Computed properties of Mg4Cd2SSe2Te3 (Cm)

Mg4Cd2SSe2Te3 was derived from Cd6SSe2Te3 (Cm; itself made from CdSe by substitution) by replacing 66.7% of the Cd by Mg in an ordered pattern.

How was it computed?
VASP relaxed the cell in PBE, with PBE PAW potentials (Mg, S, Se, Cd, Te), a 450 eV cutoff, Gaussian smearing of 0.02 eV. That geometry also served for the hybrid HSE06@PBE (GPAW).

Computing times, on virtual CPUs of a shared server
Method | k-points | One run
PBE (VASP) | 6×6×3 | not given
GLLB-SC (GPAW) | 6×6×3 | 6.3 min on 4 CPUs
HSE06@PBE (GPAW) | 3×3×2 | 5.4 min on 4 CPUs
One run is the wall time to compute the 12-atom cell from scratch, at fixed geometry with those k-points, plus any analysis of its bands, orbitals and charges, which differs between methods.

Spin-orbit coupling is left out of the properties listed below, though the crystal holds Te. The formation energy's elemental references include the S8 molecule.

Where are the atoms?
The crystal is monoclinic (Cm). Its primitive cell in POSCAR format:
Mg4Cd2SSe2Te3
1.0
1.1584 -4.284 0
7.2902 4.2698 0.0089
-2.71 -0.7328 10.1515
S Se Mg Cd Te
1 2 4 2 3
Direct
0.5716 0.1432 0.7598
0.9011 0.8022 0.4347
0.1845 0.3691 0.4978
0.7121 0.4242 0.9268
0.4567 0.9135 0.8751
0.3876 0.7753 0.2959
0.7742 0.5484 0.5449
0.1134 0.2267 0.2371
0.0552 0.1103 0.6177
0.8505 0.701 0.813
0.2366 0.4733 0.0927
0.5082 0.0163 0.1527

What does the calculation predict?
Property | PBE | HSE06@PBE
Band gap (eV) | 1.16 | 1.88
Formation energy (eV/atom) | −0.870 | n/a
Volume per atom (Å³) | 30.61 | n/a

In PBE the gap is direct; the valence edge is mainly Te p. GLLB-SC in the program GPAW disagrees on the band gap, giving 2.40 eV.

What is known of its stability?
At 0 K, the machine-learned potential PET-OMAD-S finds no imaginary vibration in a supercell of 24 atoms. Its PBE energy of mixing from Cd6SSe2Te3 and Mg6SSe2Te3 in the Cm structure is +11 meV/atom.